Relaxed structures: InGa3N4

A uniaxial stress strained InGa3N4 along [010]. Positive strain is tensile. Indices refer to the conventional cell of the ordered crystal (Pm). The atoms and the rest of the lattice relaxed, so that the only stress is the imposed one.

InGa3N4 (Pm), relaxed in SCAN (VASP):
{"group": "Pm", "cell": {"a": 5.332, "b": 3.262, "c": 5.689, "beta": 90.12}, "sites": [["Ga", "1a", 0.0045, 0, 0.6658], ["Ga", "1a", 0.4987, 0, 0.3396], ["Ga", "1b", 0.4994, 0.5, 0.8279], ["In", "1b", 0.9984, 0.5, 0.1652], ["N", "1a", 0.1387, 0, 0.3558], ["N", "1a", 0.6317, 0, 0.6678], ["N", "1b", 0.1327, 0.5, 0.8131], ["N", "1b", 0.5959, 0.5, 0.1647]]}

InGa3N4 (Pm), -2% uniaxial strain along [010], relaxed in PBE (VASP):
{"group": "Pm", "cell": {"a": 5.401, "b": 3.235, "c": 5.79, "beta": 90.08}, "sites": [["Ga", "1a", 0.0029, 0, 0.6655], ["Ga", "1a", 0.4976, 0, 0.3401], ["Ga", "1b", 0.5003, 0.5, 0.8279], ["In", "1b", 0.9987, 0.5, 0.1635], ["N", "1a", 0.1388, 0, 0.3589], ["N", "1a", 0.6317, 0, 0.6657], ["N", "1b", 0.1334, 0.5, 0.8156], ["N", "1b", 0.5967, 0.5, 0.1628]]}

InGa3N4 (Pm), -2% uniaxial strain along [010], relaxed in SCAN (VASP):
{"group": "Pm", "cell": {"a": 5.35, "b": 3.196, "c": 5.729, "beta": 90.03}, "sites": [["Ga", "1a", 0.0041, 0, 0.6646], ["Ga", "1a", 0.4967, 0, 0.3412], ["Ga", "1b", 0.5004, 0.5, 0.8289], ["In", "1b", 0.9968, 0.5, 0.1636], ["N", "1a", 0.1389, 0, 0.3579], ["N", "1a", 0.6327, 0, 0.6655], ["N", "1b", 0.1342, 0.5, 0.8154], ["N", "1b", 0.5962, 0.5, 0.1629]]}

InGa3N4 (Pm), -1% uniaxial strain along [010], relaxed in PBE (VASP):
{"group": "Pm", "cell": {"a": 5.392, "b": 3.268, "c": 5.772, "beta": 90.09}, "sites": [["Ga", "1a", 0.0032, 0, 0.6659], ["Ga", "1a", 0.498, 0, 0.3398], ["Ga", "1b", 0.5005, 0.5, 0.8277], ["In", "1b", 0.9994, 0.5, 0.1641], ["N", "1a", 0.1383, 0, 0.3576], ["N", "1a", 0.6313, 0, 0.6667], ["N", "1b", 0.1329, 0.5, 0.8142], ["N", "1b", 0.5964, 0.5, 0.1639]]}

InGa3N4 (Pm), -1% uniaxial strain along [010], relaxed in SCAN (VASP):
{"group": "Pm", "cell": {"a": 5.341, "b": 3.228, "c": 5.713, "beta": 90.11}, "sites": [["Ga", "1a", 0.0044, 0, 0.665], ["Ga", "1a", 0.4972, 0, 0.3406], ["Ga", "1b", 0.5002, 0.5, 0.8285], ["In", "1b", 0.9977, 0.5, 0.1641], ["N", "1a", 0.1386, 0, 0.3569], ["N", "1a", 0.6322, 0, 0.6667], ["N", "1b", 0.1336, 0.5, 0.8143], ["N", "1b", 0.596, 0.5, 0.1639]]}

InGa3N4 (Pm), +1% uniaxial strain along [010], relaxed in PBE (VASP):
{"group": "Pm", "cell": {"a": 5.375, "b": 3.334, "c": 5.735, "beta": 90.1}, "sites": [["Ga", "1a", 0.0037, 0, 0.6664], ["Ga", "1a", 0.4987, 0, 0.3394], ["Ga", "1b", 0.501, 0.5, 0.8274], ["In", "1b", 0.0009, 0.5, 0.1655], ["N", "1a", 0.1372, 0, 0.3549], ["N", "1a", 0.6306, 0, 0.6689], ["N", "1b", 0.132, 0.5, 0.8115], ["N", "1b", 0.5958, 0.5, 0.1661]]}

InGa3N4 (Pm), +1% uniaxial strain along [010], relaxed in SCAN (VASP):
{"group": "Pm", "cell": {"a": 5.324, "b": 3.294, "c": 5.667, "beta": 90.11}, "sites": [["Ga", "1a", 0.0051, 0, 0.6664], ["Ga", "1a", 0.4985, 0, 0.3392], ["Ga", "1b", 0.5009, 0.5, 0.8265], ["In", "1b", 0.9983, 0.5, 0.1663], ["N", "1a", 0.1379, 0, 0.3548], ["N", "1a", 0.6317, 0, 0.6687], ["N", "1b", 0.1326, 0.5, 0.8123], ["N", "1b", 0.595, 0.5, 0.1658]]}

InGa3N4 (Pm), +2% uniaxial strain along [010], relaxed in PBE (VASP):
{"group": "Pm", "cell": {"a": 5.366, "b": 3.367, "c": 5.717, "beta": 90.1}, "sites": [["Ga", "1a", 0.0039, 0, 0.6666], ["Ga", "1a", 0.4991, 0, 0.3392], ["Ga", "1b", 0.5012, 0.5, 0.8273], ["In", "1b", 0.0016, 0.5, 0.1661], ["N", "1a", 0.1367, 0, 0.3535], ["N", "1a", 0.6303, 0, 0.6699], ["N", "1b", 0.1316, 0.5, 0.8101], ["N", "1b", 0.5956, 0.5, 0.1672]]}

InGa3N4 (Pm), +2% uniaxial strain along [010], relaxed in SCAN (VASP):
{"group": "Pm", "cell": {"a": 5.305, "b": 3.326, "c": 5.655, "beta": 90.21}, "sites": [["Ga", "1a", 0.0045, 0, 0.6665], ["Ga", "1a", 0.499, 0, 0.3393], ["Ga", "1b", 0.5011, 0.5, 0.8267], ["In", "1b", 0.0015, 0.5, 0.1658], ["N", "1a", 0.1367, 0, 0.3539], ["N", "1a", 0.6306, 0, 0.6703], ["N", "1b", 0.1316, 0.5, 0.8103], ["N", "1b", 0.595, 0.5, 0.1673]]}

InGa3N4 (Pm), +2% uniaxial strain along [010], other dimensions held, relaxed in PBE (VASP):
{"group": "Pm", "cell": {"a": 5.384, "b": 3.367, "c": 5.754, "beta": 90.09}, "sites": [["Ga", "1a", 0.004, 0, 0.6664], ["Ga", "1a", 0.4989, 0, 0.3393], ["Ga", "1b", 0.5012, 0.5, 0.8275], ["In", "1b", 0.0017, 0.5, 0.1659], ["N", "1a", 0.1367, 0, 0.3541], ["N", "1a", 0.6303, 0, 0.6693], ["N", "1b", 0.1316, 0.5, 0.8109], ["N", "1b", 0.5958, 0.5, 0.1666]]}

InGa3N4 (Pm), +2% uniaxial strain along [010], other dimensions held, relaxed in SCAN (VASP):
{"group": "Pm", "cell": {"a": 5.334, "b": 3.326, "c": 5.692, "beta": 90.11}, "sites": [["Ga", "1a", 0.0038, 0, 0.6668], ["Ga", "1a", 0.4991, 0, 0.3389], ["Ga", "1b", 0.5009, 0.5, 0.8257], ["In", "1b", 0.0017, 0.5, 0.1662], ["N", "1a", 0.137, 0, 0.3553], ["N", "1a", 0.6304, 0, 0.6693], ["N", "1b", 0.1315, 0.5, 0.8115], ["N", "1b", 0.5956, 0.5, 0.1662]]}
